Relaxed structures: Na2GeO3

Biaxial strain was applied to Na2GeO3 in the (001) plane. Positive strain is tensile. The atoms and the rest of the lattice relaxed, so that the only stress is the imposed one.

Na2GeO3 (Cmc21), -3% biaxial strain in the (001) plane, relaxed in r2SCAN (VASP):
{"group": "Cmc2_1", "cell": {"a": 10.528, "b": 6.022, "c": 5.029}, "sites": [["Ge", "4a", 0, 0.1656, 0.9637], ["Na", "8b", 0.1662, 0.3365, 0.4903], ["O", "4a", 0, 0.1086, 0.6077], ["O", "8b", 0.1399, 0.2997, 0.0308]]}

Na2GeO3 (Cmc21), -3% biaxial strain in the (001) plane, relaxed in PBEsol (Quantum ESPRESSO):
{"group": "Cmc2_1", "cell": {"a": 10.566, "b": 6.08, "c": 5.078}, "sites": [["Ge", "4a", 0, 0.1642, 0.9657], ["Na", "8b", 0.1659, 0.3373, 0.4874], ["O", "4a", 0, 0.1078, 0.6109], ["O", "8b", 0.1395, 0.2988, 0.031]]}

Na2GeO3 (Cmc21), -1.5% biaxial strain in the (001) plane, relaxed in r2SCAN (VASP):
{"group": "Cmc2_1", "cell": {"a": 10.691, "b": 6.115, "c": 4.953}, "sites": [["Ge", "4a", 0, 0.1653, 0.9642], ["Na", "8b", 0.1672, 0.3378, 0.4955], ["O", "4a", 0, 0.1076, 0.6027], ["O", "8b", 0.1386, 0.2983, 0.0278]]}

Na2GeO3 (Cmc21), -1.5% biaxial strain in the (001) plane, relaxed in PBEsol (Quantum ESPRESSO):
{"group": "Cmc2_1", "cell": {"a": 10.729, "b": 6.174, "c": 4.989}, "sites": [["Ge", "4a", 0, 0.1641, 0.9651], ["Na", "8b", 0.1666, 0.3385, 0.4949], ["O", "4a", 0, 0.1068, 0.6042], ["O", "8b", 0.1382, 0.2974, 0.0272]]}

Na2GeO3 (Cmc21), +1.5% biaxial strain in the (001) plane, relaxed in r2SCAN (VASP):
{"group": "Cmc2_1", "cell": {"a": 11.017, "b": 6.301, "c": 4.831}, "sites": [["Ge", "4a", 0, 0.1645, 0.9649], ["Na", "8b", 0.1678, 0.3391, 0.5029], ["O", "4a", 0, 0.1046, 0.5951], ["O", "8b", 0.1357, 0.2952, 0.0238]]}

Na2GeO3 (Cmc21), +3% biaxial strain in the (001) plane, relaxed in r2SCAN (VASP):
{"group": "Cmc2_1", "cell": {"a": 11.18, "b": 6.394, "c": 4.775}, "sites": [["Ge", "4a", 0, 0.1641, 0.9647], ["Na", "8b", 0.1679, 0.3383, 0.5069], ["O", "4a", 0, 0.103, 0.591], ["O", "8b", 0.1342, 0.2937, 0.0219]]}

Na2GeO3 (Cmc21), +3% biaxial strain in the (001) plane, relaxed in PBEsol (Quantum ESPRESSO):
{"group": "Cmc2_1", "cell": {"a": 11.22, "b": 6.456, "c": 4.805}, "sites": [["Ge", "4a", 0, 0.1626, 0.9661], ["Na", "8b", 0.1671, 0.34, 0.5056], ["O", "4a", 0, 0.1026, 0.5925], ["O", "8b", 0.1338, 0.2923, 0.0218]]}

Na2GeO3 (Cmc21), +3% biaxial strain in the (001) plane, other dimensions held, relaxed in r2SCAN (VASP):
{"group": "Cmc2_1", "cell": {"a": 11.18, "b": 6.394, "c": 4.88}, "sites": [["Ge", "4a", 0, 0.1634, 0.9645], ["Na", "8b", 0.1671, 0.3379, 0.5034], ["O", "4a", 0, 0.1014, 0.5984], ["O", "8b", 0.1341, 0.2934, 0.0219]]}

Na2GeO3 (Cmc21), +3% biaxial strain in the (001) plane, other dimensions held, relaxed in PBEsol (Quantum ESPRESSO):
{"group": "Cmc2_1", "cell": {"a": 11.22, "b": 6.456, "c": 4.917}, "sites": [["Ge", "4a", 0, 0.1618, 0.9658], ["Na", "8b", 0.1664, 0.3392, 0.5018], ["O", "4a", 0, 0.1008, 0.6003], ["O", "8b", 0.1337, 0.292, 0.0219]]}
